Computed properties of Ga6As4PSb (P1)

This crystal was built from Ga6P5Sb (Cm; itself made from GaP by substitution) by replacing 80% of the P by As in an ordered pattern.

How was it computed?
HSE06: hybrid DFT (VASP), gave the structure
r2SCAN: meta-GGA DFT (VASP), relaxed for itself

Computing times, on virtual CPUs of a shared Intel Xeon server
Method | k-points | One run
HSE06 (VASP) | 2×2×2 | 6.9 min on 16 CPUs
r2SCAN (VASP) | 4×4×4 | 3.4 min on 8 CPUs
PBE0 (VASP) | 2×2×2 | 3.8 min on 16 CPUs
One run is the wall time to compute the 12-atom cell from scratch, at fixed geometry with those k-points, plus any analysis of its bands, orbitals and charges, which differs between methods. Semilocal runs correct the energies, forces and stresses of HSE06 (VASP) for a coarse k-mesh, and a single run's time leaves them out.

Spin-orbit coupling is left out of the properties listed below, though the crystal holds Sb. The formation energy's elemental references include orthorhombic P. The HSE06 k-mesh is coarse, which can put its gap about 0.1 eV off.

Where are the atoms?
The crystal is triclinic (P1). Its primitive cell in fractional coordinates:
a, b, c = 7.003, 7.002, 7.072 Å; α, β, γ = 99.44°, 99.45°, 120.03°
As 0.3928 0.0623 0.1821
As 0.2712 0.9415 0.8171
As 0.9425 0.2742 0.8266
As 0.7324 0.7308 0.2012
P 0.0606 0.3918 0.1775
Ga 0.7835 0.4323 0.3116
Ga 0.9147 0.5583 0.6829
Ga 0.425 0.7642 0.3108
Ga 0.5586 0.9123 0.6828
Ga 0.1017 0.1129 0.3118
Ga 0.2106 0.2141 0.6816
Sb 0.6065 0.6054 0.814

What does the calculation predict?
Band gap (eV): HSE06 gives 0.80, r2SCAN gives 0.39
Formation energy (eV/atom): HSE06 gives −0.272, r2SCAN gives −0.263
Volume per atom (Å³): HSE06 gives 23.63, r2SCAN gives 23.52

In HSE06 the gap is indirect; the valence edge is mainly As p, Sb p and Ga p. PBE0 typically makes a semiconductor's gap 0.5 eV too wide. The hybrid PBE0 in the program VASP disagrees on the band gap, giving 1.46 eV. SOGGA typically makes a semiconductor's gap 1.2 eV too narrow. SOGGA in the program VASP disagrees on the band gap, giving 0.07 eV.

What is known of its stability?
At 0 K, the machine-learned potential MACE-MPA-0 finds no imaginary vibration in a supercell of 48 atoms. Its HSE06 energy of mixing from Ga6P5Sb and Ga6As5Sb in the Cm structure is +8 meV/atom.